Crystal record: KNbSe3 (Amm2)

KNbSe3 was modelled from KNbO3 (Amm2) by replacing O by Se.

PBEsol: plane-wave DFT (our DFT code), gave the structure
LDA: plane-wave DFT (VASP), relaxed for itself

Computing times, on virtual CPUs of a shared Intel Xeon server
Method | k-points | One run
PBEsol (our DFT code) | 6×5×5 | 43 s on 1 CPU
LDA (VASP) | 6×5×5 | not given
TASK (GPAW) | 6×5×5 | not given
HSE06 (VASP) | 3×3×3 | not given
HSEsol (VASP) | 3×3×3 | not given
PBEsol+DMFT (w2dynamics) | 8×8×8 | not given
One run is the wall time to compute the 5-atom cell from scratch, at fixed geometry with those k-points, plus any analysis of its bands, orbitals and charges, which differs between methods. DMFT's k-points and times are for primitive cells, which can have fewer atoms, and one run covers its bands and all the iterations of its loop.

A machine-learned potential finds that this structure, once disturbed, distorts and gains at least 15 meV per atom.

data_KNbSe3
_symmetry_space_group_name_H-M 'Amm2'
_symmetry_Int_Tables_number 38
_cell_length_a 4.832
_cell_length_b 7.22
_cell_length_c 7.552
_cell_angle_alpha 90
_cell_angle_beta 90
_cell_angle_gamma 90
loop_
_atom_site_label
_atom_site_fract_x
_atom_site_fract_y
_atom_site_fract_z
Se1 0 0 0.4384
Se2 0.5 0.2436 0.2481
K1 0 0 0.9868
Nb1 0.5 0 0.5557

Nb has 6 Se at 2.35 to 2.91 Å.

Property | PBEsol | LDA
Formation energy (eV/atom) | −0.789 | −0.801
Volume per atom (Å³) | 26.35 | 25.42
Bulk modulus (GPa) | 39 | n/a
Shear modulus (GPa) | 14 | n/a
Debye temperature from elasticity (K) | 195 | n/a
Highest TO phonon at Γ (cm⁻¹) | 287 | n/a

It has no band gap in PBEsol. r2SCAN in the program VASP has no result, as it relaxes the crystal to another structure. The machine-learned potential SevenNet-0 has no result, as it relaxes the crystal to another structure. Dynamical mean-field theory (PBEsol+DMFT in w2dynamics; U = 3 eV and J = 0.48 eV on Nb d; a static U of 3 eV on Se p) describes the paramagnet at 600 K. Such results depend on U and J, and some true Mott insulators stay metals. The paramagnet is a Fermi liquid. It has a mass enhancement of 1.0 and no large unscreened d moment.

At 0 K, PBEsol finds no imaginary vibration at the zone centre.